Relaxed structures: RbTlZn2Sb2

Films of RbTlZn2Sb2 with (11-20) faces were cut to different thicknesses. Each has the bulk's composition, and bare surfaces. Indices refer to the conventional cell of the ordered crystal (P-3m1). The in-plane lattice was held at the bulk's, and all atoms relaxed.

The (11-20) surface of RbTlZn2Sb2 (P-3m1), 4.5 Å film, relaxed in r2SCAN (VASP):
12
Lattice="10.6685 0 0 0 7.8453 0 0 0 15.2558" pbc="T T F"
Rb 0 3.923 6.04
Sb 2.889 1.017 6.129
Sb 7.78 6.828 6.129
Tl 5.334 3.923 6.739
Zn 7.91 1.19 7.321
Zn 2.759 6.656 7.321
Zn 2.759 2.733 7.935
Zn 7.91 5.112 7.935
Tl 5.334 0 8.517
Sb 7.78 2.906 9.127
Sb 2.889 4.94 9.127
Rb 0 0 9.216

The (11-20) surface of RbTlZn2Sb2 (P-3m1), 4.5 Å film, relaxed in PBEsol (VASP):
12
Lattice="10.2916 0 0 0 7.8143 0 0 0 15.2558" pbc="T T F"
Sb 2.868 1.023 6.129
Rb 0 3.907 6.146
Sb 7.423 6.792 6.129
Tl 5.146 3.907 6.7
Zn 7.56 1.213 7.277
Zn 2.731 6.602 7.277
Zn 2.731 2.694 7.978
Zn 7.56 5.12 7.978
Tl 5.146 0 8.556
Rb 0 0 9.11
Sb 7.423 2.884 9.127
Sb 2.868 4.93 9.127

The (11-20) surface of RbTlZn2Sb2 (P-3m1), 6.8 Å film, relaxed in r2SCAN (VASP):
18
Lattice="10.6685 0 0 0 7.8453 0 0 0 17.5116" pbc="T T F"
Rb 0 3.923 6.145
Sb 2.857 1.46 6.27
Sb 7.811 6.385 6.27
Tl 5.334 3.923 6.609
Zn 7.661 0.886 7.114
Zn 3.008 6.959 7.114
Rb 0 0 8.756
Tl 5.334 0 8.756
Zn 2.821 2.154 8.756
Sb 7.784 2.887 8.756
Sb 2.884 4.959 8.756
Zn 7.847 5.692 8.756
Zn 7.661 0.886 10.398
Zn 3.008 6.959 10.398
Tl 5.334 3.923 10.902
Sb 2.857 1.46 11.242
Sb 7.811 6.385 11.242
Rb 0 3.923 11.367

The (11-20) surface of RbTlZn2Sb2 (P-3m1), 6.8 Å film, relaxed in PBEsol (VASP):
18
Lattice="10.2916 0 0 0 7.8143 0 0 0 17.5116" pbc="T T F"
Rb 0 3.907 6.185
Sb 2.827 1.456 6.273
Sb 7.464 6.358 6.273
Tl 5.146 3.907 6.65
Zn 7.326 0.911 7.096
Zn 2.965 6.903 7.096
Rb 0 0 8.756
Tl 5.146 0 8.756
Zn 2.77 2.135 8.756
Sb 7.496 2.907 8.756
Sb 2.796 4.908 8.756
Zn 7.521 5.68 8.756
Zn 7.326 0.911 10.415
Zn 2.965 6.903 10.415
Tl 5.146 3.907 10.862
Sb 2.827 1.456 11.238
Sb 7.464 6.358 11.238
Rb 0 3.907 11.326

The (11-20) surface of RbTlZn2Sb2 (P-3m1), 9.0 Å film, relaxed in r2SCAN (VASP):
24
Lattice="10.6685 0 0 0 7.8453 0 0 0 19.7674" pbc="T T F"
Rb 0 3.923 6.088
Sb 2.854 1.468 6.233
Sb 7.814 6.377 6.233
Tl 5.334 3.923 6.636
Zn 7.593 0.838 7.133
Zn 3.076 7.008 7.133
Rb 0 0 8.642
Zn 2.863 2.378 8.636
Zn 7.806 5.467 8.636
Sb 7.851 2.772 8.774
Sb 2.817 5.074 8.774
Tl 5.334 0 8.962
Tl 5.334 3.923 10.805
Sb 2.817 1.151 10.993
Sb 7.851 6.694 10.993
Zn 7.806 1.545 11.132
Rb 0 3.923 11.125
Zn 2.863 6.301 11.132
Zn 3.076 3.085 12.634
Zn 7.593 4.76 12.634
Tl 5.334 0 13.131
Sb 7.814 2.454 13.535
Sb 2.854 5.391 13.535
Rb 0 0 13.68

The (11-20) surface of RbTlZn2Sb2 (P-3m1), 9.0 Å film, relaxed in PBEsol (VASP):
24
Lattice="10.2916 0 0 0 7.8143 0 0 0 19.7674" pbc="T T F"
Rb 0 3.907 6.142
Sb 2.819 1.469 6.224
Sb 7.473 6.345 6.224
Tl 5.146 3.907 6.661
Zn 7.159 0.828 7.137
Zn 3.132 6.986 7.137
Rb 0 0 8.574
Zn 2.829 2.349 8.636
Zn 7.462 5.466 8.636
Sb 7.553 2.768 8.766
Sb 2.738 5.046 8.766
Tl 5.146 0 9.086
Tl 5.146 3.907 10.681
Sb 2.738 1.139 11.002
Sb 7.553 6.675 11.002
Zn 7.462 1.558 11.131
Zn 2.829 6.256 11.131
Rb 0 3.907 11.193
Zn 3.132 3.079 12.63
Zn 7.159 4.735 12.63
Tl 5.146 0 13.107
Sb 7.473 2.438 13.543
Sb 2.819 5.376 13.543
Rb 0 0 13.625
